Relaxed structures: Co6Ni3Cu

One point defect at a time was put into Co6Ni3Cu: Co vacancy (next to 7 Co, 1 Cu and 4 Ni); Ni vacancy (next to 8 Co, 2 Cu and 2 Ni). The perfect cell has 30 atoms. Its lattice was held, and the atoms relaxed.

Co6Ni3Cu (Amm2), spin-polarized, relaxed in PBEsol:
{"group": "Amm2", "cell": {"a": 3.998, "b": 12.271, "c": 4.276}, "sites": [["Co", "4d", 0, 0.1023, 0.7628], ["Co", "4d", 0, 0.2002, 0.2664], ["Co", "4e", 0.5, 0.1004, 0.4358], ["Cu", "2a", 0, 0, 0.2633], ["Ni", "2b", 0.5, 0, 0.9338], ["Ni", "4e", 0.5, 0.1992, 0.9364]]}

A neutral Co vacancy (next to 7 Co, 1 Cu and 4 Ni) in Co6Ni3Cu (Amm2), 30-atom cell, spin-polarized, relaxed in r2SCAN:
29
Lattice="4.0324 0 -4.3184 -4.0324 6.1597 -2.1592 4.0324 6.1597 2.1592" pbc="T T T"
Co 2.02 4.896 -4.067
Co 2.014 7.413 -4.055
Ni 2.012 2.469 -4.036
Ni 2.007 9.866 -4.033
Co 4.033 1.256 -3.298
Co 4.02 3.691 -3.293
Cu 0.002 6.093 -3.285
Cu 4.028 6.171 -3.277
Co -0.002 8.623 -3.29
Co 4.042 11.065 -3.274
Co 4.038 8.666 -3.237
Co 2.028 1.251 -1.901
Ni 2.001 3.709 -1.888
Ni -2.012 6.153 -1.91
Ni 2.009 6.157 -1.903
Ni 6.054 6.158 -1.906
Ni 2.025 8.624 -1.875
Co 2.013 11.047 -1.911
Co -0.001 2.478 -1.176
Co -0.003 4.886 -1.12
Co 4.032 4.933 -1.127
Co -0.003 7.402 -1.135
Co 4.035 7.444 -1.114
Co 0.002 9.832 -1.125
Ni 2.011 2.455 0.274
Co 2.016 4.907 0.263
Co 2.004 7.426 0.256
Ni 2.043 9.869 0.262
Cu 4.035 6.156 1.032

A neutral Co vacancy (next to 7 Co, 1 Cu and 4 Ni) in Co6Ni3Cu (Amm2), 30-atom cell, spin-polarized, relaxed in PBEsol:
29
Lattice="3.9976 0 -4.276 -3.9976 6.1353 -2.138 3.9976 6.1353 2.138" pbc="T T T"
Ni 1.998 2.459 -4.003
Co 1.99 4.879 -4.015
Co 1.987 7.363 -3.997
Ni 2.004 9.822 -4.004
Co 3.998 1.261 -3.269
Co 3.989 3.675 -3.268
Cu -0.001 6.086 -3.257
Cu 3.992 6.137 -3.26
Co -0.003 8.591 -3.27
Co 4 8.614 -3.239
Co 4.003 11.001 -3.239
Co 2.003 1.235 -1.871
Ni 1.984 3.697 -1.881
Ni -1.99 6.131 -1.861
Ni 1.986 6.131 -1.857
Ni 6.001 6.14 -1.861
Ni 2.006 8.59 -1.859
Co 2.011 11.014 -1.879
Co 0 2.475 -1.172
Co -0.009 4.872 -1.11
Co 4.005 4.898 -1.121
Co -0.001 7.397 -1.112
Co 4 7.416 -1.122
Co 0.006 9.807 -1.14
Ni 1.993 2.445 0.265
Co 1.995 4.901 0.272
Co 2.003 7.38 0.268
Ni 2.009 9.833 0.256
Cu 4.004 6.132 1.019

A neutral Ni vacancy (next to 8 Co, 2 Cu and 2 Ni) in Co6Ni3Cu (Amm2), 30-atom cell, spin-polarized, relaxed in r2SCAN:
29
Lattice="4.0324 0 -4.3184 -4.0324 6.1597 -2.1592 4.0324 6.1597 2.1592" pbc="T T T"
Co 2.006 4.929 -4.093
Co 2.006 7.39 -4.093
Ni 2.021 2.451 -4.033
Ni 2.021 9.869 -4.033
Co 4.049 1.237 -3.281
Co -0.015 3.686 -3.297
Co 4.041 3.69 -3.303
Cu -0.044 6.16 -3.255
Cu 4.028 6.16 -3.285
Co -0.015 8.634 -3.297
Co 4.041 8.63 -3.303
Co 4.049 11.082 -3.281
Co 2.022 1.245 -1.898
Ni 2.011 3.717 -1.886
Ni 2.003 6.16 -1.919
Ni 6.062 6.16 -1.908
Ni 2.011 8.602 -1.886
Co 2.022 11.074 -1.898
Co 0.006 2.467 -1.138
Co -0.022 4.921 -1.126
Co 4.035 4.92 -1.124
Co -0.022 7.399 -1.126
Co 4.035 7.399 -1.124
Co 0.006 9.852 -1.138
Ni 2.016 2.44 0.275
Co 2.023 4.918 0.263
Co 2.023 7.401 0.263
Ni 2.016 9.88 0.275
Cu 4.084 6.16 1.067

A neutral Ni vacancy (next to 8 Co, 2 Cu and 2 Ni) in Co6Ni3Cu (Amm2), 30-atom cell, spin-polarized, relaxed in PBEsol:
29
Lattice="3.9976 0 -4.276 -3.9976 6.1353 -2.138 3.9976 6.1353 2.138" pbc="T T T"
Ni 2.002 2.443 -4.001
Co 1.99 4.925 -4.034
Co 1.99 7.346 -4.034
Ni 2.002 9.828 -4.001
Co 4.013 1.23 -3.258
Co -0.012 3.68 -3.271
Co 4.004 3.674 -3.277
Cu 3.992 6.135 -3.259
Co -0.012 8.591 -3.271
Co 4.004 8.597 -3.277
Co 4.013 11.04 -3.258
Cu -0.039 6.135 -3.236
Co 2.005 1.234 -1.863
Ni 1.995 3.702 -1.876
Ni 1.983 6.135 -1.864
Ni 6.01 6.135 -1.863
Ni 1.995 8.568 -1.876
Co 2.005 11.037 -1.863
Co 0.007 2.454 -1.135
Co -0.018 4.902 -1.121
Co 4.001 4.886 -1.119
Co -0.018 7.368 -1.121
Co 4.001 7.384 -1.119
Co 0.007 9.817 -1.135
Ni 1.999 2.427 0.271
Co 2.001 4.907 0.271
Co 2.001 7.363 0.271
Ni 1.999 9.844 0.271
Cu 4.043 6.135 1.04
